Co2NiCu (P2/m)

The starting structure is that of Ni (Fm-3m), with 1/2 of the Ni replaced by Co and 1/4 of the Ni replaced by Cu in one ordered arrangement.

VASP relaxed the cell in PBEsol, with PBE PAW potentials (Co, Ni, Cu), a 500 eV cutoff, Gaussian smearing of 0.1 eV. That geometry also served for r2SCAN (VASP). A copy was also relaxed with the machine-learned potential SevenNet-l3i5.

Computing times, on virtual CPUs of a shared server
Method | k-points | One run
PBEsol (VASP) | 10×16×10 | 2.5 min on 8 CPUs
r2SCAN (VASP) | 10×16×10 | 6.7 min on 12 CPUs
SevenNet-l3i5 | n/a | under 1 s on 1 CPU
One run is the wall time to compute the 4-atom cell from scratch, at fixed geometry with those k-points, plus any analysis of its bands, orbitals and charges, which differs between methods.

The density of states is a broadened average over interpolated bands, and can be 20% or more from the value at the Fermi level itself. Bulk Co2NiCu was computed with parallel spins. At its relaxed geometry under PBEsol, the lower of two antiparallel starts ends about 45 meV per magnetic atom higher, and no other order was tried.

Monoclinic, P2/m (No. 10), with a = 4.247 Å, b = 2.453 Å, c = 4.306 Å, β = 109.0°
Co 1g (1/2, 0, 1/2), 1f (0, 1/2, 1/2)
Ni 1e (1/2, 1/2, 0)
Cu 1a (0, 0, 0)

At 0 K, SevenNet-l3i5 finds no imaginary vibration in a supercell of 64 atoms. In PBEsol it is unstable against its elements.

Property | Method and value
Formation energy (eV/atom) | PBEsol gives 0.097, SevenNet-l3i5 gives 0.053
Spin moment per atom (μB) | PBEsol gives 0.92, r2SCAN gives 1.05
Volume per atom (Å³) | PBEsol gives 10.60, SevenNet-l3i5 gives 11.16
Bulk modulus (GPa) | SevenNet-l3i5 gives 200
Density of states within 0.4 eV of E_F (states/eV per atom) | PBEsol gives 1.20, r2SCAN gives 0.91

It has no band gap in PBEsol, and the states at the Fermi level are mainly Co d and Ni d.